Crystal record: Ir3Co8Ni3 (P3m1)

The starting structure is that of Co (P6_3/mmc), with 3/14 of the Co replaced by Ir and 3/14 of the Co replaced by Ni in one ordered arrangement.

Method
The geometry is from PBE (VASP, 450 eV cutoff) under symmetry constraints. Values from the machine-learned potential PET-OMat-S follow a separate relaxation.

Computing times, on virtual CPUs of a shared server
Method | k-points | One run
PBE (VASP) | 15×15×1 | 6.6 min on 8 CPUs
PET-OMat-S | n/a | under 1 s on 1 CPU
One run is the wall time to compute the 14-atom cell from scratch, at fixed geometry with those k-points, plus any analysis of its bands, orbitals and charges, which differs between methods.

The density of states is a broadened average over interpolated bands, and can be 20% or more from the value at the Fermi level itself. The spins were started parallel, and another order may lie lower. The k-mesh alone can make changes of about 3% in the density of states, so its trend here is hardly resolved.

Structure
The crystal is trigonal (P3m1). Its primitive cell in extended XYZ format, in Å:
14
Lattice="2.604 0 0 -1.302 2.2552 0 0 0 28.6003" pbc="T T T"
Co 1.302 0.752 3.141
Co 0 1.503 5.061
Co 0 1.503 9.022
Co 0 1.503 13.31
Co 1.302 0.752 15.268
Co 0 1.503 17.225
Co 1.302 0.752 23.498
Co 1.302 0.752 27.782
Ni 0 1.503 1.152
Ni 1.302 0.752 7.051
Ni 0 1.503 21.536
Ir 1.302 0.752 11.16
Ir 1.302 0.752 19.354
Ir 0 1.503 25.64

Properties
Property | Method and value
Formation energy (eV/atom) | PBE gives 0.060, PET-OMat-S gives 0.052
Bulk modulus (GPa) | PET-OMat-S gives 202
Density of states within 0.4 eV of E_F (states/eV per atom) | PBE gives 1.20

Stability
At 0 K, PET-OMat-S finds no imaginary vibration at the zone centre. In PBE it is unstable against its elements.